Relaxed structures: Al4PAsSb2

In Al4PAsSb2, a fraction x of the Al atoms was replaced by In. Every composition used one cell of 8 atoms with 4 of these sites, and the atoms and the lattice relaxed.

Al4PAsSb2 (Amm2), relaxed in OFR2 (VASP):
{"group": "Amm2", "cell": {"a": 4.141, "b": 8.275, "c": 11.727}, "sites": [["Al", "2a", 0, 0, 0.0096], ["Al", "2a", 0, 0, 0.5139], ["Al", "4e", 0.5, 0.2446, 0.7383], ["As", "2b", 0.5, 0, 0.1255], ["P", "2b", 0.5, 0, 0.6246], ["Sb", "4d", 0, 0.2494, 0.3749]]}

Al4PAsSb2 (Amm2), relaxed in r2SCANh (VASP):
{"group": "Amm2", "cell": {"a": 4.142, "b": 8.283, "c": 11.74}, "sites": [["Al", "2a", 0, 0, 0.0099], ["Al", "2a", 0, 0, 0.5137], ["Al", "4e", 0.5, 0.2446, 0.7382], ["As", "2b", 0.5, 0, 0.1256], ["P", "2b", 0.5, 0, 0.6245], ["Sb", "4d", 0, 0.2496, 0.3749]]}

Al4PAsSb2 (Amm2), relaxed in HSE06 (VASP):
{"group": "Amm2", "cell": {"a": 4.146, "b": 8.294, "c": 11.76}, "sites": [["Al", "2a", 0, 0, 0.0097], ["Al", "2a", 0, 0, 0.5136], ["Al", "4e", 0.5, 0.2443, 0.7383], ["As", "2b", 0.5, 0, 0.1257], ["P", "2b", 0.5, 0, 0.6245], ["Sb", "4d", 0, 0.2497, 0.375]]}

Al4PAsSb2 (Amm2), relaxed in WC (SIESTA):
{"group": "Amm2", "cell": {"a": 4.163, "b": 8.321, "c": 11.781}, "sites": [["Al", "2a", 0, 0, 0.0094], ["Al", "2a", 0, 0, 0.5138], ["Al", "4e", 0.5, 0.2443, 0.7384], ["As", "2b", 0.5, 0, 0.1256], ["P", "2b", 0.5, 0, 0.6245], ["Sb", "4d", 0, 0.2494, 0.3749]]}

Al3InPAsSb2 (Amm2), relaxed in PBEsol (VASP):
{"group": "Amm2", "cell": {"a": 4.226, "b": 8.407, "c": 11.92}, "sites": [["Al", "2a", 0, 0, 0.5132], ["Al", "4e", 0.5, 0.2422, 0.7385], ["As", "2b", 0.5, 0, 0.1369], ["In", "2a", 0, 0, 0.0096], ["P", "2b", 0.5, 0, 0.6233], ["Sb", "4d", 0, 0.2415, 0.37]]}

Al3InPAsSb2 (Amm2), relaxed in OFR2 (VASP):
{"group": "Amm2", "cell": {"a": 4.218, "b": 8.389, "c": 11.909}, "sites": [["Al", "2a", 0, 0, 0.5133], ["Al", "4e", 0.5, 0.2432, 0.7388], ["As", "2b", 0.5, 0, 0.1362], ["In", "2a", 0, 0, 0.0089], ["P", "2b", 0.5, 0, 0.6239], ["Sb", "4d", 0, 0.2411, 0.37]]}

Al3InPAsSb2 (Amm2), relaxed in HSE06 (VASP):
{"group": "Amm2", "cell": {"a": 4.226, "b": 8.412, "c": 11.958}, "sites": [["Al", "2a", 0, 0, 0.5129], ["Al", "4e", 0.5, 0.2432, 0.7388], ["As", "2b", 0.5, 0, 0.1363], ["In", "2a", 0, 0, 0.0092], ["P", "2b", 0.5, 0, 0.6238], ["Sb", "4d", 0, 0.2413, 0.3701]]}

Al2In2PAsSb2 (Amm2), relaxed in PBEsol (VASP):
{"group": "Amm2", "cell": {"a": 4.31, "b": 8.505, "c": 12.106}, "sites": [["Al", "4e", 0.5, 0.2428, 0.7389], ["As", "2b", 0.5, 0, 0.1361], ["In", "2a", 0, 0, 0.0108], ["In", "2a", 0, 0, 0.5122], ["P", "2b", 0.5, 0, 0.6326], ["Sb", "4d", 0, 0.2492, 0.8652]]}

Al2In2PAsSb2 (Amm2), relaxed in OFR2 (VASP):
{"group": "Amm2", "cell": {"a": 4.302, "b": 8.483, "c": 12.109}, "sites": [["Al", "4e", 0.5, 0.2434, 0.7394], ["As", "2b", 0.5, 0, 0.1357], ["In", "2a", 0, 0, 0.0106], ["In", "2a", 0, 0, 0.5119], ["P", "2b", 0.5, 0, 0.6328], ["Sb", "4d", 0, 0.2492, 0.8651]]}

Al2In2PAsSb2 (Amm2), relaxed in r2SCANh (VASP):
{"group": "Amm2", "cell": {"a": 4.305, "b": 8.495, "c": 12.133}, "sites": [["Al", "4e", 0.5, 0.2437, 0.7392], ["As", "2b", 0.5, 0, 0.1355], ["In", "2a", 0, 0, 0.0102], ["In", "2a", 0, 0, 0.5125], ["P", "2b", 0.5, 0, 0.6333], ["Sb", "4d", 0, 0.2497, 0.8651]]}

Al2In2PAsSb2 (Amm2), relaxed in HSE06 (VASP):
{"group": "Amm2", "cell": {"a": 4.311, "b": 8.507, "c": 12.166}, "sites": [["Al", "4e", 0.5, 0.2433, 0.7393], ["As", "2b", 0.5, 0, 0.1356], ["In", "2a", 0, 0, 0.0104], ["In", "2a", 0, 0, 0.5121], ["P", "2b", 0.5, 0, 0.633], ["Sb", "4d", 0, 0.2493, 0.8651]]}

Al2In2PAsSb2 (Amm2), relaxed in WC (SIESTA):
{"group": "Amm2", "cell": {"a": 4.324, "b": 8.538, "c": 12.142}, "sites": [["Al", "4e", 0.5, 0.2432, 0.7393], ["As", "2b", 0.5, 0, 0.1362], ["In", "2a", 0, 0, 0.0103], ["In", "2a", 0, 0, 0.5121], ["P", "2b", 0.5, 0, 0.6331], ["Sb", "4d", 0, 0.2494, 0.8649]]}

AlIn3PAsSb2 (Amm2), relaxed in PBEsol (VASP):
{"group": "Amm2", "cell": {"a": 4.328, "b": 8.742, "c": 12.322}, "sites": [["Al", "2a", 0, 0, 0.5141], ["As", "2b", 0.5, 0, 0.1259], ["In", "2a", 0, 0, 0.0064], ["In", "4e", 0.5, 0.2437, 0.7389], ["P", "2b", 0.5, 0, 0.6159], ["Sb", "4d", 0, 0.2397, 0.38]]}

AlIn3PAsSb2 (Amm2), relaxed in OFR2 (VASP):
{"group": "Amm2", "cell": {"a": 4.324, "b": 8.719, "c": 12.294}, "sites": [["Al", "2a", 0, 0, 0.5132], ["As", "2b", 0.5, 0, 0.126], ["In", "2a", 0, 0, 0.0068], ["In", "4e", 0.5, 0.2439, 0.7393], ["P", "2b", 0.5, 0, 0.6155], ["Sb", "4d", 0, 0.24, 0.3799]]}

AlIn3PAsSb2 (Amm2), relaxed in HSE06 (VASP):
{"group": "Amm2", "cell": {"a": 4.337, "b": 8.752, "c": 12.365}, "sites": [["Al", "2a", 0, 0, 0.5128], ["As", "2b", 0.5, 0, 0.1261], ["In", "2a", 0, 0, 0.007], ["In", "4e", 0.5, 0.2439, 0.7393], ["P", "2b", 0.5, 0, 0.6156], ["Sb", "4d", 0, 0.2403, 0.3799]]}

In4PAsSb2 (Amm2), relaxed in OFR2 (VASP):
{"group": "Amm2", "cell": {"a": 4.412, "b": 8.824, "c": 12.499}, "sites": [["As", "2b", 0.5, 0, 0.1256], ["In", "2a", 0, 0, 0.0082], ["In", "2a", 0, 0, 0.5123], ["In", "4e", 0.5, 0.2451, 0.7397], ["P", "2b", 0.5, 0, 0.6247], ["Sb", "4d", 0, 0.2493, 0.375]]}

In4PAsSb2 (Amm2), relaxed in r2SCANh (VASP):
{"group": "Amm2", "cell": {"a": 4.424, "b": 8.85, "c": 12.508}, "sites": [["As", "2b", 0.5, 0, 0.1261], ["In", "2a", 0, 0, 0.0088], ["In", "2a", 0, 0, 0.5113], ["In", "4e", 0.5, 0.2444, 0.7399], ["P", "2b", 0.5, 0, 0.6241], ["Sb", "4d", 0, 0.2499, 0.875]]}

In4PAsSb2 (Amm2), relaxed in HSE06 (VASP):
{"group": "Amm2", "cell": {"a": 4.433, "b": 8.864, "c": 12.528}, "sites": [["As", "2b", 0.5, 0, 0.1259], ["In", "2a", 0, 0, 0.0085], ["In", "2a", 0, 0, 0.5113], ["In", "4e", 0.5, 0.2446, 0.7401], ["P", "2b", 0.5, 0, 0.6242], ["Sb", "4d", 0, 0.25, 0.3749]]}

In4PAsSb2 (Amm2), relaxed in WC (SIESTA):
{"group": "Amm2", "cell": {"a": 4.438, "b": 8.875, "c": 12.565}, "sites": [["As", "2b", 0.5, 0, 0.1257], ["In", "2a", 0, 0, 0.0083], ["In", "2a", 0, 0, 0.5122], ["In", "4e", 0.5, 0.2446, 0.7397], ["P", "2b", 0.5, 0, 0.6244], ["Sb", "4d", 0, 0.2494, 0.375]]}
